Relaxed structures: GaAlTe2

Biaxial strain was applied to a sheet of GaAlTe2 in its plane. Positive strain is tensile. Only the atoms relaxed in the strained cells.

A sheet of GaAlTe2, relaxed in PBEsol (Quantum ESPRESSO):
4
Lattice="4.0475 0 0 -2.0238 3.5053 0 0 0 18.0615" pbc="T T F"
Te 2.024 1.168 6.502
Al 0 0 7.789
Ga 0 0 10.265
Te 2.024 1.168 11.548

A sheet of GaAlTe2, -1.6% biaxial strain in its plane, relaxed in PBEsol (Quantum ESPRESSO):
4
Lattice="3.9814 0 0 -1.9907 3.448 0 0 0 18.0615" pbc="T T F"
Te 1.991 1.149 6.472
Al 0 0 7.79
Ga 0 0 10.264
Te 1.991 1.149 11.579

A sheet of GaAlTe2, -0.8% biaxial strain in its plane, relaxed in PBEsol (Quantum ESPRESSO):
4
Lattice="4.0137 0 0 -2.0069 3.476 0 0 0 18.0615" pbc="T T F"
Te 2.007 1.159 6.487
Al 0 0 7.789
Ga 0 0 10.264
Te 2.007 1.159 11.564

A sheet of GaAlTe2, +0.8% biaxial strain in its plane, relaxed in PBEsol (Quantum ESPRESSO):
4
Lattice="4.0785 0 0 -2.0392 3.5321 0 0 0 18.0615" pbc="T T F"
Te 2.039 1.177 6.517
Al 0 0 7.788
Ga 0 0 10.264
Te 2.039 1.177 11.535

A sheet of GaAlTe2, +1.6% biaxial strain in its plane, relaxed in PBEsol (Quantum ESPRESSO):
4
Lattice="4.1108 0 0 -2.0554 3.5601 0 0 0 18.0615" pbc="T T F"
Te 2.055 1.187 6.532
Al 0 0 7.787
Ga 0 0 10.265
Te 2.055 1.187 11.52
